Relaxed structures: MnFe3Co2

Films of MnFe3Co2 were cut with (010) or (100) faces. Each has the bulk's composition, and bare surfaces. Indices refer to the conventional cell of the ordered crystal (Cmmm). The in-plane lattice was held at the bulk's, and all atoms relaxed.

MnFe3Co2 (Cmmm), spin-polarized, relaxed in r2SCAN:
{"group": "Cmmm", "cell": {"a": 4.09, "b": 12.093, "c": 2.835}, "sites": [["Co", "4j", 0, 0.169, 0.5], ["Fe", "2c", 0, 0.5, 0.5], ["Fe", "4i", 0, 0.3322, 0], ["Mn", "2a", 0, 0, 0]]}

The (010) surface of MnFe3Co2 (Cmmm), 11.9 Å film, spin-polarized, relaxed in r2SCAN:
12
Lattice="2.8345 0 0 0 4.0899 0 0 0 22.9699" pbc="T T F"
Co 1.417 2.045 6.419
Fe 0 0 6.515
Mn 0 2.045 8.442
Fe 1.417 0 8.456
Fe 0 0 10.497
Co 1.417 2.045 10.506
Co 1.417 0 12.464
Fe 0 2.045 12.473
Mn 0 0 14.528
Fe 1.417 2.045 14.514
Fe 0 2.045 16.455
Co 1.417 0 16.551

The (100) surface of MnFe3Co2 (Cmmm), 7.9 Å film, spin-polarized, relaxed in r2SCAN:
24
Lattice="2.8345 0 0 0 12.0935 0 0 0 18.9575" pbc="T T F"
Fe 1.417 0 6.263
Mn 0 6.047 6.265
Co 1.417 3.917 6.447
Co 1.417 8.177 6.447
Fe 0 2.004 6.571
Fe 0 10.089 6.571
Fe 0 4.032 8.415
Fe 1.417 6.047 8.372
Fe 0 8.061 8.415
Mn 0 0 8.459
Co 1.417 2.035 8.51
Co 1.417 10.059 8.51
Co 1.417 4.012 10.447
Co 1.417 8.081 10.447
Fe 0 2.015 10.542
Mn 0 6.047 10.498
Fe 0 10.079 10.542
Fe 1.417 0 10.585
Fe 0 4.042 12.387
Fe 0 8.051 12.387
Co 1.417 2.13 12.511
Co 1.417 9.963 12.511
Mn 0 0 12.693
Fe 1.417 6.047 12.694

The (100) surface of MnFe3Co2 (Cmmm), 7.9 Å film, spin-polarized, relaxed in PBEsol:
24
Lattice="2.785 0 0 0 11.9172 0 0 0 18.9575" pbc="T T F"
Fe 1.393 0 6.521
Fe 0 1.984 6.52
Mn 0 5.959 6.461
Fe 0 9.934 6.52
Co 1.393 3.939 6.608
Co 1.393 7.978 6.608
Mn 0 0 8.505
Co 1.393 1.994 8.48
Fe 0 3.979 8.481
Fe 1.393 5.959 8.514
Fe 0 7.938 8.481
Co 1.393 9.924 8.48
Fe 1.393 0 10.443
Fe 0 1.979 10.477
Co 1.393 3.965 10.478
Mn 0 5.959 10.453
Co 1.393 7.952 10.478
Fe 0 9.938 10.477
Co 1.393 2.02 12.35
Co 1.393 9.898 12.35
Fe 0 3.975 12.437
Fe 1.393 5.959 12.437
Fe 0 7.942 12.437
Mn 0 0 12.496
